Relaxed structures: CuSnP2

Films of CuSnP2 with (110) faces were cut to different thicknesses. Each has the bulk's composition, and bare surfaces. Indices refer to the conventional cell of the ordered crystal (I-42d). The in-plane lattice was held at the bulk's, and all atoms relaxed.

CuSnP2 (I-42d), relaxed in PBE (Quantum ESPRESSO):
{"group": "I-42d", "cell": {"a": 5.555, "c": 11.203}, "sites": [["Cu", "4a", 0, 0, 0], ["P", "8d", 0.2061, 0.25, 0.125], ["Sn", "4b", 0, 0, 0.5]]}

The (110) surface of CuSnP2 (I-42d), 3.9 Å film, relaxed in PBE (Quantum ESPRESSO):
8
Lattice="6.8419 0.0026 0 -2.3332 6.4318 0 0 0 15.2982" pbc="T T F"
P 0.268 2.448 6.333
P 2.287 5.385 6.583
Cu 2.135 3.255 7.311
Sn 6.622 0.174 7.37
Sn 5.455 3.39 7.928
Cu 3.302 0.039 7.987
P 3.453 2.169 8.715
P -0.899 5.664 8.965

The (110) surface of CuSnP2 (I-42d), 5.9 Å film, relaxed in PBE (Quantum ESPRESSO):
12
Lattice="6.8419 0.0026 0 -2.3332 6.4318 0 0 0 17.2648" pbc="T T F"
P -0.212 2.233 6.38
P 1.911 5.011 6.862
Cu 1.858 2.798 7.05
Sn 4.013 6.351 7.344
P 3.469 2.133 8.444
Sn -1.032 3.122 8.632
Cu 1.265 6.309 8.632
P -0.899 5.661 8.82
Sn 2.164 3.712 9.921
Cu 0.258 0.516 10.214
P 2.706 6.145 10.403
P 0.083 2.654 10.885

The (110) surface of CuSnP2 (I-42d), 7.9 Å film, relaxed in PBE (Quantum ESPRESSO):
16
Lattice="6.8419 0.0026 0 -2.3332 6.4318 0 0 0 19.2314" pbc="T T F"
P -0.124 2.508 6.313
P 2.212 5.282 6.811
Sn 6.631 0.134 7.101
Cu 1.904 3.113 7.078
Cu 3.706 0.024 8.535
P 3.387 2.329 8.546
Sn -1.083 3.291 8.549
P -0.851 5.839 8.812
P 2.57 5.84 10.42
Cu 0.285 0.023 10.696
P -0.034 2.328 10.685
Sn 2.338 3.292 10.682
Sn 3.21 0.132 12.131
Cu 5.325 3.115 12.153
P -1.209 5.281 12.421
P 3.297 2.509 12.919
